Relaxed structures: Ag6GeSO8

In Ag6GeSO8, one Ag atom in 12 (5-fold site) was replaced by Mo, Te or W. All runs used one cell of 32 atoms, in which the atoms and the lattice relaxed.

Ag6GeSO8 (I41/amd), relaxed in r2SCAN+D3(BJ)-ATM:
{"group": "I4_1/amd", "origin": 2, "cell": {"a": 6.953, "c": 18.233}, "sites": [["Ag", "8e", 0, 0.25, 0.1066], ["Ag", "16f", 0.2099, 0, 0], ["Ge", "4a", 0, 0.25, 0.875], ["O", "16h", 0, 0.0402, 0.821], ["O", "16h", 0, 0.0753, 0.4218], ["S", "4b", 0, 0.25, 0.375]]}

Ag6GeSO8 (I41/amd), relaxed in PBEsol0:
{"group": "I4_1/amd", "origin": 2, "cell": {"a": 6.955, "c": 18.103}, "sites": [["Ag", "8e", 0, 0.25, 0.1128], ["Ag", "16f", 0.2112, 0, 0], ["Ge", "4a", 0, 0.25, 0.875], ["O", "16h", 0, 0.0439, 0.8198], ["O", "16h", 0, 0.0765, 0.4217], ["S", "4b", 0, 0.25, 0.375]]}

Mo substituting for Ag (5-fold site) in Ag6GeSO8 (I41/amd), 1 in 12, spin-polarized, relaxed in r2SCAN:
32
Lattice="0 -6.8134 0.0219 -7.0075 0 0 3.5038 -3.3808 -9.3223" pbc="T T T"
S 3.446 -3.42 -9.183
Ag 0.08 -3.391 -8.818
O 1.432 -7.228 -8.434
O -1.516 -6.856 -8.447
O -3.665 -4.692 -8.433
O -3.63 -9.097 -8.141
Ag -1.33 -8.497 -6.973
Mo 1.675 -8.497 -6.973
Ag -1.449 -5.091 -6.984
Ag 1.375 -5.091 -6.984
O -3.63 -7.897 -5.804
O -3.665 -5.489 -5.534
O -1.516 -3.325 -5.52
O 1.432 -2.954 -5.533
Ag 0.08 -6.791 -5.149
S -3.562 -6.762 -4.784
Ge -0.051 -3.264 -4.566
Ag -3.458 -3.358 -4.196
O -2.27 -6.864 -4.093
O -4.676 -6.902 -3.832
O 0.102 -4.815 -3.746
O -0.015 -1.878 -3.484
Ag -5.257 -4.857 -2.392
Ag -1.681 -4.88 -2.4
Ag -1.753 -1.944 -2.253
Ag -5.185 -1.921 -2.245
O -3.519 -4.923 -1.161
O -3.402 -1.985 -0.899
O -1.172 -6.712 -0.791
O -5.774 -6.749 -0.53
Ag 0.046 -3.442 -0.449
Ge -3.555 -3.537 -0.078

Mo substituting for Ag (5-fold site) in Ag6GeSO8 (I41/amd), 1 in 12, spin-polarized, relaxed in PBEsol (doubtful):
32
Lattice="0 -6.8476 0.0338 -6.897 0 0 3.4485 -3.381 -9.1976" pbc="T T T"
S 3.382 -3.432 -9.077
Ag 0.086 -3.353 -8.691
O 1.473 -7.154 -8.271
O -1.519 -6.857 -8.265
O -3.595 -4.713 -8.323
O -3.619 -9.143 -8.009
Ag -1.317 -8.527 -6.869
Mo 1.613 -8.527 -6.869
Ag -1.416 -5.104 -6.886
Ag 1.362 -5.104 -6.886
O -3.619 -7.912 -5.729
O -1.519 -3.35 -5.507
O 1.473 -3.053 -5.5
O -3.595 -5.494 -5.448
Ag 0.086 -6.854 -5.08
S -3.515 -6.775 -4.694
Ge -0.039 -3.316 -4.538
Ag -3.396 -3.401 -4.096
O -2.216 -6.916 -4.011
O -4.631 -6.9 -3.728
O 0.082 -4.878 -3.703
O 0.001 -1.88 -3.495
Ag -5.178 -4.852 -2.326
Ag -1.642 -4.856 -2.325
Ag -5.091 -1.97 -2.249
Ag -1.73 -1.974 -2.248
O -3.448 -4.946 -1.079
O -3.366 -1.948 -0.871
O -1.182 -6.773 -0.812
O -5.664 -6.758 -0.528
Ag 0.052 -3.425 -0.478
Ge -3.487 -3.51 -0.035

Mo substituting for Ag (5-fold site) in Ag6GeSO8 (I41/amd), 1 in 12, spin-polarized, relaxed in r2SCAN+D3(BJ)-ATM:
32
Lattice="0 -6.7738 0.0262 -6.9841 0 0 3.492 -3.3551 -9.2936" pbc="T T T"
S 3.437 -3.394 -9.157
Ag 0.084 -3.36 -8.789
O 1.433 -7.168 -8.406
O -1.521 -6.8 -8.422
O -3.657 -4.665 -8.406
O -3.607 -9.031 -8.114
Ag -1.452 -5.057 -6.96
Ag 1.37 -5.057 -6.96
Ag -1.325 -8.443 -6.947
Mo 1.672 -8.443 -6.947
O -3.607 -7.856 -5.781
O -3.657 -5.448 -5.514
O -1.521 -3.313 -5.499
O 1.433 -2.945 -5.515
Ag 0.084 -6.753 -5.132
S -3.547 -6.719 -4.764
Ge -0.052 -3.246 -4.553
Ag -3.453 -3.333 -4.17
O -2.256 -6.815 -4.071
O -4.66 -6.865 -3.811
O 0.104 -4.796 -3.733
O -0.017 -1.857 -3.478
Ag -5.242 -4.832 -2.378
Ag -1.678 -4.849 -2.391
Ag -5.17 -1.909 -2.236
Ag -1.75 -1.926 -2.249
O -3.509 -4.901 -1.149
O -3.388 -1.961 -0.894
O -1.168 -6.667 -0.789
O -5.748 -6.717 -0.53
Ag 0.039 -3.425 -0.457
Ge -3.545 -3.511 -0.074

Te substituting for Ag (5-fold site) in Ag6GeSO8 (I41/amd), 1 in 12, spin-polarized, relaxed in r2SCAN:
32
Lattice="0 -6.9168 0.0807 -7.0747 0 0 3.5373 -3.3534 -9.294" pbc="T T T"
Ag 0.061 -3.295 -8.939
O -3.413 -9 -8.403
O -3.584 -4.512 -8.442
O 1.372 -6.878 -8.324
O -1.506 -6.77 -8.326
Ag -1.564 -8.567 -6.9
Te 1.182 -8.567 -6.9
Ag -1.49 -5.109 -6.94
Ag 1.513 -5.109 -6.94
O -1.506 -3.447 -5.555
O 1.372 -3.34 -5.556
O -3.413 -8.135 -5.397
O -3.584 -5.706 -5.438
Ag 0.061 -6.923 -4.942
S -3.468 -6.903 -4.561
Ge -0.075 -3.459 -4.531
Ag -3.552 -3.439 -4.275
O -2.219 -6.82 -3.761
O -4.643 -6.973 -3.661
O 0.031 -4.963 -3.626
O -0.047 -2.044 -3.492
Ag -5.329 -4.913 -2.326
Ag -1.748 -4.883 -2.293
Ag -5.285 -1.982 -2.293
Ag -1.791 -1.952 -2.26
O -3.584 -4.82 -1.095
O -3.506 -1.901 -0.96
O -1.106 -6.808 -0.845
O -5.756 -6.961 -0.745
Ag -0.015 -3.425 -0.311
Ge -3.612 -3.406 -0.056
S -7.005 -6.878 0.056

Te substituting for Ag (5-fold site) in Ag6GeSO8 (I41/amd), 1 in 12, spin-polarized, relaxed in PBEsol:
32
Lattice="0 -6.8691 0.1014 -6.9685 0 0 3.4842 -3.3018 -9.2354" pbc="T T T"
Ag 0.046 -3.251 -8.826
O -3.534 -4.476 -8.384
O -3.379 -8.901 -8.3
O 1.397 -6.787 -8.262
O -1.515 -6.697 -8.251
Ag -1.461 -5.052 -6.889
Ag 1.443 -5.052 -6.889
Ag -1.512 -8.487 -6.838
Te 1.203 -8.487 -6.838
O -1.515 -3.407 -5.526
O 1.397 -3.318 -5.515
O -3.379 -8.072 -5.376
O -3.534 -5.629 -5.393
Ag 0.046 -6.854 -4.951
S -3.427 -6.839 -4.522
Ge -0.071 -3.421 -4.499
Ag -3.484 -3.403 -4.172
O -2.172 -6.777 -3.712
O -4.61 -6.914 -3.619
O 0.033 -4.941 -3.593
O -0.037 -1.979 -3.475
Ag -5.244 -4.855 -2.299
Ag -1.715 -4.833 -2.27
Ag -5.199 -1.97 -2.272
Ag -1.76 -1.948 -2.243
O -3.521 -4.824 -1.067
O -3.451 -1.861 -0.949
O -1.126 -6.758 -0.822
O -5.657 -6.894 -0.729
Ag 0.001 -3.399 -0.37
Ge -3.555 -3.382 -0.042
S -6.911 -6.833 0.082

Te substituting for Ag (5-fold site) in Ag6GeSO8 (I41/amd), 1 in 12, spin-polarized, relaxed in r2SCAN+D3(BJ)-ATM:
32
Lattice="0 -6.8855 0.0778 -7.0408 0 0 3.5204 -3.3418 -9.2698" pbc="T T T"
Ag 0.057 -3.287 -8.903
O -3.401 -8.957 -8.381
O -3.568 -4.498 -8.414
O 1.377 -6.85 -8.312
O -1.504 -6.746 -8.306
Ag -1.554 -8.531 -6.884
Te 1.19 -8.531 -6.884
Ag -1.483 -5.088 -6.923
Ag 1.499 -5.088 -6.923
O -1.504 -3.43 -5.541
O 1.377 -3.326 -5.535
O -3.401 -8.105 -5.388
O -3.568 -5.679 -5.432
Ag 0.057 -6.89 -4.943
S -3.452 -6.873 -4.554
Ge -0.074 -3.442 -4.519
Ag -3.534 -3.427 -4.246
O -2.203 -6.792 -3.756
O -4.625 -6.941 -3.652
O 0.029 -4.947 -3.62
O -0.046 -2.025 -3.487
Ag -5.306 -4.895 -2.32
Ag -1.741 -4.859 -2.291
Ag -5.261 -1.976 -2.286
Ag -1.785 -1.94 -2.257
O -3.566 -4.81 -1.09
O -3.492 -1.888 -0.957
O -1.104 -6.78 -0.847
O -5.723 -6.928 -0.743
Ag -0.014 -3.408 -0.331
Ge -3.594 -3.393 -0.057
S -6.972 -6.848 0.055

Te substituting for Ag (5-fold site) in Ag6GeSO8 (I41/amd), 1 in 12, spin-polarized, relaxed in PBEsol0:
32
Lattice="0 -6.8794 0.0954 -7.0455 0 0 3.5227 -3.3141 -9.1835" pbc="T T T"
Ag 0.078 -3.219 -8.889
O -3.422 -8.935 -8.255
O -3.572 -4.466 -8.342
O 1.347 -6.829 -8.193
O -1.484 -6.718 -8.207
Ag -1.496 -5.065 -6.852
Ag 1.542 -5.065 -6.852
Ag -1.566 -8.505 -6.804
Te 1.148 -8.505 -6.804
O -1.484 -3.412 -5.497
O 1.347 -3.301 -5.511
O -3.422 -8.075 -5.353
O -3.572 -5.665 -5.362
Ag 0.078 -6.911 -4.815
S -3.455 -6.864 -4.508
Ge -0.073 -3.439 -4.469
Ag -3.545 -3.405 -4.314
O -2.208 -6.798 -3.728
O -4.613 -6.935 -3.605
O 0.036 -4.933 -3.574
O -0.042 -2.059 -3.407
Ag -5.307 -4.891 -2.299
Ag -1.735 -4.877 -2.27
Ag -5.258 -1.94 -2.25
Ag -1.784 -1.925 -2.221
O -3.565 -4.757 -1.113
O -3.487 -1.884 -0.946
O -1.09 -6.761 -0.819
O -5.73 -6.898 -0.696
Ag -0.022 -3.411 -0.206
Ge -3.596 -3.378 -0.051
S -6.978 -6.832 0.083

W substituting for Ag (5-fold site) in Ag6GeSO8 (I41/amd), 1 in 12, spin-polarized, relaxed in r2SCAN:
32
Lattice="0 -6.7272 0.0267 -7.058 0 0 3.529 -3.3347 -9.4372" pbc="T T T"
S -3.59 -3.435 -9.227
Ag 0.117 -3.368 -8.853
O -1.568 -6.87 -8.657
O -3.7 -4.756 -8.573
O 1.354 -7.277 -8.537
O -3.726 -9.112 -8.075
Ag -1.334 -8.387 -7.055
W 1.643 -8.387 -7.055
Ag -1.417 -5.024 -7.068
Ag 1.36 -5.024 -7.068
O -3.726 -7.663 -6.034
O -3.7 -5.292 -5.563
O 1.354 -2.77 -5.599
O -1.568 -3.177 -5.479
Ag 0.117 -6.68 -5.282
S -3.59 -6.613 -4.908
Ge -0.097 -3.164 -4.556
O -2.278 -6.807 -4.287
Ag -3.445 -3.288 -4.146
O -4.667 -6.825 -3.93
O 0.125 -4.745 -3.814
O 0.026 -1.814 -3.44
Ag -5.279 -4.821 -2.454
Ag -1.63 -4.858 -2.432
Ag -5.159 -1.855 -2.267
Ag -1.75 -1.892 -2.245
O -3.503 -4.898 -1.258
O -3.404 -1.967 -0.885
O -1.138 -6.615 -0.741
Ag 0.084 -3.425 -0.553
O -5.807 -6.633 -0.384
Ge -3.626 -3.548 -0.143

W substituting for Ag (5-fold site) in Ag6GeSO8 (I41/amd), 1 in 12, spin-polarized, relaxed in PBEsol:
32
Lattice="0 -6.7428 0.0302 -6.9766 0 0 3.4883 -3.3372 -9.3411" pbc="T T T"
S -3.555 -3.441 -9.145
Ag 0.121 -3.355 -8.758
O -1.589 -6.86 -8.524
O -3.662 -4.767 -8.479
O 1.36 -7.258 -8.431
O -3.677 -9.128 -7.969
Ag -1.29 -8.403 -6.979
W 1.638 -8.403 -6.979
Ag -1.368 -5.031 -6.995
Ag 1.358 -5.031 -6.995
O -3.677 -7.678 -5.99
O 1.36 -2.805 -5.558
O -3.662 -5.296 -5.51
O -1.589 -3.203 -5.465
Ag 0.121 -6.708 -5.231
S -3.555 -6.622 -4.844
Ge -0.112 -3.198 -4.523
O -2.243 -6.822 -4.212
Ag -3.39 -3.343 -4.068
O -4.647 -6.839 -3.87
O 0.115 -4.791 -3.772
O 0.023 -1.808 -3.435
Ag -5.221 -4.809 -2.415
Ag -1.598 -4.824 -2.364
Ag -5.086 -1.902 -2.284
Ag -1.732 -1.917 -2.233
O -3.466 -4.917 -1.213
O -3.373 -1.935 -0.876
O -1.159 -6.63 -0.747
Ag 0.098 -3.383 -0.58
O -5.731 -6.646 -0.406
Ge -3.601 -3.528 -0.125

W substituting for Ag (5-fold site) in Ag6GeSO8 (I41/amd), 1 in 12, spin-polarized, relaxed in r2SCAN+D3(BJ)-ATM:
32
Lattice="0 -6.6736 0.0228 -7.0328 0 0 3.5164 -3.3135 -9.4186" pbc="T T T"
S -3.573 -3.418 -9.211
Ag 0.121 -3.338 -8.839
O -1.569 -6.819 -8.645
O -3.685 -4.735 -8.552
O 1.361 -7.218 -8.532
O -3.702 -9.038 -8.068
Ag -1.418 -4.988 -7.055
Ag 1.353 -4.988 -7.055
Ag -1.329 -8.325 -7.044
W 1.641 -8.325 -7.044
O -3.702 -7.611 -6.02
O -3.685 -5.241 -5.559
O 1.361 -2.758 -5.579
O -1.569 -3.157 -5.466
Ag 0.121 -6.638 -5.272
S -3.573 -6.557 -4.899
Ge -0.097 -3.144 -4.548
O -2.262 -6.745 -4.273
Ag -3.446 -3.251 -4.13
O -4.649 -6.77 -3.922
O 0.122 -4.723 -3.807
O 0.024 -1.788 -3.439
Ag -5.267 -4.792 -2.443
Ag -1.634 -4.824 -2.437
Ag -5.15 -1.838 -2.255
Ag -1.751 -1.87 -2.249
O -3.492 -4.874 -1.253
O -3.395 -1.939 -0.885
O -1.133 -6.566 -0.747
Ag 0.07 -3.411 -0.562
O -5.778 -6.591 -0.396
Ge -3.613 -3.518 -0.145

W substituting for Ag (5-fold site) in Ag6GeSO8 (I41/amd), 1 in 12, spin-polarized, relaxed in PBEsol0:
32
Lattice="0 -6.6643 0.0006 -7.0175 0 0 3.5087 -3.3399 -9.3771" pbc="T T T"
S -3.574 -3.431 -9.152
Ag 0.118 -3.379 -8.83
O -1.552 -6.871 -8.646
O 1.346 -7.268 -8.531
O -3.67 -4.748 -8.515
O -3.72 -9.065 -8.034
Ag -1.306 -8.336 -7.032
W 1.633 -8.336 -7.032
Ag -1.39 -5.004 -7.033
Ag 1.364 -5.004 -7.033
O -3.72 -7.607 -6.031
O -3.67 -5.26 -5.55
O 1.346 -2.74 -5.534
O -1.552 -3.137 -5.419
Ag 0.118 -6.629 -5.235
S -3.574 -6.577 -4.913
Ge -0.092 -3.143 -4.51
O -2.275 -6.783 -4.296
Ag -3.432 -3.269 -4.187
O -4.644 -6.784 -3.944
O 0.119 -4.711 -3.764
O 0.028 -1.839 -3.361
Ag -5.247 -4.799 -2.465
Ag -1.626 -4.85 -2.449
Ag -1.738 -1.87 -2.223
Ag -5.135 -1.818 -2.239
O -3.481 -4.829 -1.327
O -3.39 -1.958 -0.924
O -1.136 -6.548 -0.744
Ag 0.077 -3.4 -0.501
O -5.783 -6.55 -0.391
Ge -3.6 -3.525 -0.178
